Relaxed structures: CeO2

In CeO2, a fraction x of the Ce atoms was replaced by Hf. Every composition used one cell of 12 atoms with 4 of these sites, and the atoms and the lattice relaxed.

Ce3HfO8 (Pm-3m), unstable to distortion according to a learned potential, relaxed in PBEsol (VASP):
{"group": "Pm-3m", "cell": {"a": 5.305}, "sites": [["Ce", "3c", 0, 0.5, 0.5], ["Hf", "1a", 0, 0, 0], ["O", "8g", 0.242, 0.242, 0.242]]}

CeHfO4 (P4/mmm), relaxed in PBEsol (VASP):
{"group": "P4/mmm", "cell": {"a": 3.676, "c": 5.236}, "sites": [["Ce", "1d", 0.5, 0.5, 0.5], ["Hf", "1a", 0, 0, 0], ["O", "4i", 0, 0.5, 0.2345]]}

CeHf3O8 (Pm-3m), unstable to distortion according to a learned potential, relaxed in PBEsol (VASP):
{"group": "Pm-3m", "cell": {"a": 5.115}, "sites": [["Ce", "1b", 0.5, 0.5, 0.5], ["Hf", "3d", 0, 0, 0.5], ["O", "8g", 0.2425, 0.2425, 0.2425]]}
